Relaxed structures: Na2PbGeSe4

One point defect at a time was put into Na2PbGeSe4: Na vacancy; Pb-on-Se antisite (site 2 of 3). The perfect cell has 32 atoms. Its lattice was held, and the atoms relaxed.

Na2PbGeSe4 (Cm), relaxed in r2SCAN (our DFT code):
{"group": "Cm", "cell": {"a": 7.6, "b": 10.336, "c": 6.258, "beta": 123.77}, "sites": [["Ge", "2a", 0.2195, 0.5, 0.457], ["Na", "4b", 0.4988, 0.2701, 0.0017], ["Pb", "2a", 0.2479, 0, 0.5476], ["Se", "2a", 0.2219, 0.5, 0.8349], ["Se", "2a", 0.3605, 0, 0.0883], ["Se", "4b", 0.4041, 0.3121, 0.4693]]}

Na2PbGeSe4 (Cm), relaxed in PBEsol (our DFT code):
{"group": "Cm", "cell": {"a": 7.399, "b": 10.168, "c": 6.221, "beta": 123.51}, "sites": [["Ge", "2a", 0.221, 0.5, 0.4689], ["Na", "4b", 0.496, 0.26, 0.9936], ["Pb", "2a", 0.243, 0, 0.5152], ["Se", "2a", 0.2262, 0.5, 0.8539], ["Se", "2a", 0.3547, 0, 0.0967], ["Se", "4b", 0.4094, 0.3089, 0.474]]}

A neutral Na vacancy in Na2PbGeSe4 (Cm), 32-atom cell, relaxed in r2SCAN (our DFT code):
31
Lattice="0 10.336 0 -7.2686 -5.168 5.2152 0.6628 0 10.4025" pbc="T T T"
Se -2.402 8.497 2.315
Ge 0.054 5.252 2.471
Se -2.332 2.041 2.633
Pb 0.092 10.15 2.769
Pb -3.769 4.787 3.003
Se -1.155 5.389 4.483
Se -4.928 -0.148 4.575
Na -0.352 2.635 5.045
Na -3.05 7.784 5.128
Na -6.898 -2.769 5.302
Se -0.965 -0.243 5.617
Se -4.845 5.34 5.735
Pb -3.512 0.454 7.257
Se -5.984 2.116 7.515
Se -2.045 3.162 7.475
Ge 0.353 0.005 7.621
Ge -3.377 5.114 7.598
Se -1.934 6.966 7.782
Se -5.723 -1.745 7.87
Pb 0.421 4.955 8.005
Se -1.088 0.131 9.47
Se -4.618 4.997 9.6
Na -3.661 -2.546 10.286
Na -2.723 2.644 10.324
Na 0.113 7.853 10.33
Na -6.489 2.406 10.456
Se -0.707 5.026 10.974
Se -4.538 0.205 11.127
Se -5.545 -3.244 12.748
Ge -3.05 0.119 12.971
Se -5.608 3.216 13.092

A neutral Na vacancy in Na2PbGeSe4 (Cm), 32-atom cell, relaxed in PBEsol (our DFT code):
31
Lattice="0 10.1685 0 -7.0999 -5.0842 5.233 0.5982 0 10.3695" pbc="T T T"
Se -2.311 8.319 2.4
Se -2.235 2.034 2.488
Ge 0.045 5.159 2.492
Pb 0.076 10.105 2.758
Pb -3.654 4.787 2.864
Se -1.216 5.155 4.495
Se -4.855 0.02 4.607
Na -3.317 7.661 5.096
Na 0.011 2.618 5.157
Na -7.047 -2.751 5.323
Na -7.095 2.707 5.259
Se -0.998 -0.151 5.58
Se -4.857 5.142 5.678
Pb -3.397 0.388 7.305
Se -1.979 3.07 7.517
Ge -3.353 5.009 7.536
Ge 0.315 -0.041 7.6
Se -1.914 6.894 7.598
Se -5.592 -1.8 7.794
Se -5.772 2.091 7.778
Pb 0.371 4.956 8.013
Se -1.143 -0.015 9.468
Se -4.523 5.052 9.604
Na -3.225 -2.482 10.221
Na -3.005 2.557 10.267
Na -6.708 2.334 10.509
Se -0.799 5.107 10.946
Se -4.555 0.088 11.091
Se -5.389 -3.207 12.845
Ge -3.039 0.117 12.935
Se -5.462 3.07 12.955

A neutral Pb-on-Se antisite (site 2 of 3) in Na2PbGeSe4 (Cm), 32-atom cell, relaxed in r2SCAN (our DFT code):
32
Lattice="0 10.336 0 -7.2686 -5.168 5.2152 0.6628 0 10.4025" pbc="T T T"
Pb 0.122 0 2.405
Ge 0.131 5.168 2.473
Se -2.343 1.948 2.71
Se -2.343 8.388 2.71
Se -5.209 0 4.396
Se -1.174 5.168 4.427
Na -6.936 -2.601 5.012
Na -0.206 2.542 5.01
Na -6.936 2.601 5.012
Na -0.206 7.794 5.01
Na -3.6 -2.366 5.364
Na -3.6 2.366 5.364
Se -4.804 5.168 5.52
Se -1.427 0 5.878
Ge 0.216 0 7.587
Se -2.033 3.247 7.641
Pb 0.289 5.168 7.586
Se -2.033 7.089 7.641
Se -5.766 -1.976 7.723
Se -5.766 1.976 7.723
Ge -3.519 5.168 7.661
Pb -3.437 0 8.135
Se -0.737 0 9.74
Pb -4.962 5.168 10.088
Na -2.521 2.537 10.442
Na -2.521 7.799 10.442
Se -4.361 0 11.024
Se -0.628 5.168 10.966
Se -5.649 -3.247 12.524
Se -5.649 3.247 12.524
Ge -3.044 0 12.991
Pb -3.09 5.168 13.024

A neutral Pb-on-Se antisite (site 2 of 3) in Na2PbGeSe4 (Cm), 32-atom cell, relaxed in PBEsol (our DFT code):
32
Lattice="0 10.1685 0 -7.0999 -5.0842 5.233 0.5982 0 10.3695" pbc="T T T"
Pb 0.109 0 2.348
Ge 0.124 5.084 2.502
Se -2.261 1.95 2.693
Se -2.261 8.218 2.693
Se -5.117 0 4.446
Se -1.186 5.084 4.478
Na -0.167 2.503 4.988
Na -0.167 7.665 4.988
Na -3.512 -2.367 5.333
Na -3.512 2.367 5.333
Se -4.725 5.084 5.502
Se -1.428 0 5.828
Pb 0.276 5.084 7.545
Ge 0.205 0 7.571
Se -5.612 -2 7.746
Se -5.612 2 7.746
Se -1.986 3.149 7.656
Ge -3.477 5.084 7.668
Se -1.986 7.019 7.656
Pb -3.339 0 8.087
Se -0.751 0 9.742
Pb -4.908 5.084 10.097
Na -2.627 2.502 10.427
Na -2.627 7.667 10.427
Se -0.699 5.084 10.949
Se -4.343 0 10.988
Se -5.489 -3.153 12.511
Se -5.489 3.153 12.511
Ge -3.035 0 12.971
Pb -3.037 5.084 12.991
Na -6.249 -2.536 15.407
Na -6.249 2.536 15.407

A neutral Pb-on-Se antisite (site 2 of 3) in Na2PbGeSe4 (Cm), 32-atom cell, relaxed in LDA (SIESTA) (doubtful):
32
Lattice="0 10.0915 0 -7.1915 -5.0458 5.2723 0.3372 0 10.0724" pbc="T T T"
Pb 0.015 0 2.235
Se -2.3 1.984 2.641
Se -2.3 8.108 2.641
Se -1.25 5.046 4.506
Se -5.077 0 4.612
Na -0.28 2.47 4.885
Na -0.28 7.621 4.885
Na -3.636 -2.475 5.168
Na -3.636 2.475 5.168
Se -4.904 5.046 5.447
Se -1.498 0 5.602
Pb 0.129 5.046 7.332
Ge 0.086 0 7.404
Se -2.121 3.087 7.501
Se -2.121 7.004 7.501
Ge -3.614 5.046 7.583
Pb -3.505 0 7.721
Se -5.755 -2.077 7.777
Ge -7.085 0 7.797
Se -5.755 2.077 7.777
Se -1.049 0 9.514
Pb -5.136 5.046 9.937
Na -3.033 2.405 10.131
Na -3.033 7.686 10.131
Se -0.973 5.046 10.649
Se -4.663 0 10.752
Se -5.711 -3.075 12.41
Se -5.711 3.075 12.41
Pb -3.297 5.046 12.638
Ge -3.333 0 12.732
Na -6.701 -2.474 15.177
Na -6.701 2.474 15.177
